Hexagonal Sn3Hf3P5N3 from first principles

This crystal was built from Sn3Ge3N8 (P-6; itself made from Ge3N4 by substitution) by replacing 62.5% of the N by P in an ordered pattern, then replacing Ge by Hf.

Structure relaxed by PBEsol in our DFT code. Also run on that structure: RPBE (VASP). Relaxed separately: the machine-learned potential MACE-MPA-0 and r2SCAN (our DFT code).

Computing times, on virtual CPUs of a shared Intel Xeon (Granite Rapids) server
Method | k-points | One run
PBEsol (our DFT code) | 4×4×9 | 3.1 min on 1 CPU
RPBE (VASP) | 4×4×9 | not given
r2SCAN (our DFT code) | 4×4×9 | 89 s on 1 CPU
MACE-MPA-0 | n/a | under 1 s on 1 CPU
One run is the wall time to compute the 14-atom cell from scratch, at fixed geometry with those k-points, plus any analysis of its bands, orbitals and charges, which differs between methods.

A machine-learned potential finds that this structure, once disturbed, distorts and gains at least 27 meV per atom. The density of states is a broadened average over interpolated bands, and can be 20% or more from the value at the Fermi level itself. The formation energy's elemental references include orthorhombic P.

Hexagonal, P-6 (No. 174), with a = 9.945 Å, c = 3.731 Å
P 1f (2/3, 1/3, 1/2), 1c (1/3, 2/3, 0), 3j (0.2207, 0.0102, 0)
N 3k (0.0143, 0.6571, 1/2)
Hf 3j (0.2818, 0.3965, 0)
Sn 3k (0.3829, 0.1671, 1/2)

Property | Method and value
Band gap (eV) | PBEsol gives 0.00, r2SCAN gives 0.33, RPBE gives 0.13
Formation energy (eV/atom) | PBEsol gives −0.262, MACE-MPA-0 gives −0.311, r2SCAN gives −0.385
Volume per atom (Å³) | PBEsol gives 22.83, MACE-MPA-0 gives 24.16, r2SCAN gives 23.45
Bulk modulus (GPa) | MACE-MPA-0 gives 66
Density of states within 0.4 eV of E_F (states/eV per atom) | PBEsol gives 0.13

It has no band gap in PBEsol. Local-orbital PBEsol in the program CP2K has no result, as its relaxation didn't settle in 14 steps.

At 0 K, MACE-MPA-0 finds it unstable, with imaginary vibration at the zone centre (down to 121i cm⁻¹).